Relaxed structures: HfRuMoN3

Hydrostatic pressure was applied to HfRuMoN3. The atoms and the lattice relaxed at each pressure.

HfRuMoN3 (I4mm), at 4 GPa, relaxed in PBEsol (VASP):
{"group": "I4mm", "cell": {"a": 3.107, "c": 13.001}, "sites": [["Hf", "2a", 0, 0, 0.6612], ["Mo", "2a", 0, 0, 0.3533], ["N", "2a", 0, 0, 0.1673], ["N", "2a", 0, 0, 0.5016], ["N", "2a", 0, 0, 0.8305], ["Ru", "2a", 0, 0, 0.9861]]}

HfRuMoN3 (I4mm), at 8 GPa, relaxed in PBEsol (VASP):
{"group": "I4mm", "cell": {"a": 3.092, "c": 12.919}, "sites": [["Hf", "2a", 0, 0, 0.661], ["Mo", "2a", 0, 0, 0.3514], ["N", "2a", 0, 0, 0.1675], ["N", "2a", 0, 0, 0.5009], ["N", "2a", 0, 0, 0.831], ["Ru", "2a", 0, 0, 0.9882]]}

HfRuMoN3 (I4mm), at 16 GPa, relaxed in PBEsol (VASP):
{"group": "I4mm", "cell": {"a": 3.049, "c": 12.766}, "sites": [["Hf", "2a", 0, 0, 0.6596], ["Mo", "2a", 0, 0, 0.3403], ["N", "2a", 0, 0, 0.1683], ["N", "2a", 0, 0, 0.4948], ["N", "2a", 0, 0, 0.8358], ["Ru", "2a", 0, 0, 0.0011]]}
